Relaxed structures: MoN

Biaxial strain was applied to MoN in the (11-20) plane. Positive strain is tensile. The atoms and the rest of the lattice relaxed, so that the only stress is the imposed one.

MoN (P63/mmc), relaxed in r2SCAN:
{"group": "P6_3/mmc", "cell": {"a": 2.846, "c": 11.389}, "sites": [["Mo", "2a", 0, 0, 0], ["Mo", "2b", 0, 0, 0.25], ["N", "4f", "1/3", "2/3", 0.1299]]}

MoN (P63/mmc), relaxed in HSE06:
{"group": "P6_3/mmc", "cell": {"a": 2.824, "c": 11.313}, "sites": [["Mo", "2a", 0, 0, 0], ["Mo", "2b", 0, 0, 0.25], ["N", "4f", "1/3", "2/3", 0.1308]]}

MoN (P63/mmc), -0.5% biaxial strain in the (11-20) plane, relaxed in r2SCAN:
{"group": "Cmcm", "cell": {"a": 2.856, "b": 4.905, "c": 11.332}, "sites": [["Mo", "4a", 0, 0, 0], ["Mo", "4c", 0, 0.0006, 0.75], ["N", "8f", 0, 0.3343, 0.6298]]}

MoN (P63/mmc), -0.5% biaxial strain in the (11-20) plane, relaxed in PBEsol:
{"group": "Cmcm", "cell": {"a": 2.842, "b": 4.881, "c": 11.24}, "sites": [["Mo", "4a", 0, 0, 0], ["Mo", "4c", 0, 0.0006, 0.75], ["N", "8f", 0, 0.3343, 0.6289]]}

MoN (P63/mmc), -0.5% biaxial strain in the (11-20) plane, relaxed in HSE06:
{"group": "Cmcm", "cell": {"a": 2.833, "b": 4.867, "c": 11.256}, "sites": [["Mo", "4a", 0, 0, 0], ["Mo", "4c", 0, 0.0004, 0.75], ["N", "8f", 0, 0.3341, 0.6306]]}

MoN (P63/mmc), -1% biaxial strain in the (11-20) plane, relaxed in r2SCAN:
{"group": "Cmcm", "cell": {"a": 2.866, "b": 4.88, "c": 11.275}, "sites": [["Mo", "4a", 0, 0, 0], ["Mo", "4c", 0, 0.0012, 0.75], ["N", "8f", 0, 0.3353, 0.6296]]}

MoN (P63/mmc), -1% biaxial strain in the (11-20) plane, relaxed in PBEsol:
{"group": "Cmcm", "cell": {"a": 2.853, "b": 4.857, "c": 11.184}, "sites": [["Mo", "4a", 0, 0, 0], ["Mo", "4c", 0, 0.0011, 0.75], ["N", "8f", 0, 0.3353, 0.6288]]}

MoN (P63/mmc), -1% biaxial strain in the (11-20) plane, relaxed in HSE06:
{"group": "Cmcm", "cell": {"a": 2.843, "b": 4.843, "c": 11.2}, "sites": [["Mo", "4a", 0, 0, 0], ["Mo", "4c", 0, 0.0007, 0.75], ["N", "8f", 0, 0.335, 0.6304]]}

MoN (P63/mmc), -1.5% biaxial strain in the (11-20) plane, relaxed in r2SCAN:
{"group": "Cmcm", "cell": {"a": 2.878, "b": 4.856, "c": 11.218}, "sites": [["Mo", "4a", 0, 0, 0], ["Mo", "4c", 0, 0.0017, 0.75], ["N", "8f", 0, 0.3364, 0.6295]]}

MoN (P63/mmc), -1.5% biaxial strain in the (11-20) plane, relaxed in PBEsol:
{"group": "Cmcm", "cell": {"a": 2.864, "b": 4.832, "c": 11.127}, "sites": [["Mo", "4a", 0, 0, 0], ["Mo", "4c", 0, 0.0016, 0.75], ["N", "8f", 0, 0.3364, 0.6287]]}

MoN (P63/mmc), -1.5% biaxial strain in the (11-20) plane, relaxed in HSE06:
{"group": "Cmcm", "cell": {"a": 2.854, "b": 4.818, "c": 11.143}, "sites": [["Mo", "4a", 0, 0, 0], ["Mo", "4c", 0, 0.0011, 0.75], ["N", "8f", 0, 0.336, 0.6302]]}

MoN (P63/mmc), -1.5% biaxial strain in the (11-20) plane, other dimensions held, relaxed in r2SCAN:
{"group": "Cmcm", "cell": {"a": 2.846, "b": 4.856, "c": 11.218}, "sites": [["Mo", "4a", 0, 0, 0], ["Mo", "4c", 0, 0.001, 0.75], ["N", "8f", 0, 0.3351, 0.6295]]}

MoN (P63/mmc), -1.5% biaxial strain in the (11-20) plane, other dimensions held, relaxed in PBEsol:
{"group": "Cmcm", "cell": {"a": 2.832, "b": 4.832, "c": 11.127}, "sites": [["Mo", "4a", 0, 0, 0], ["Mo", "4c", 0, 0.001, 0.75], ["N", "8f", 0, 0.3351, 0.6287]]}

MoN (P63/mmc), -1.5% biaxial strain in the (11-20) plane, other dimensions held, relaxed in HSE06:
{"group": "Cmcm", "cell": {"a": 2.824, "b": 4.818, "c": 11.143}, "sites": [["Mo", "4a", 0, 0, 0], ["Mo", "4c", 0, 0.0007, 0.75], ["N", "8f", 0, 0.335, 0.6302]]}
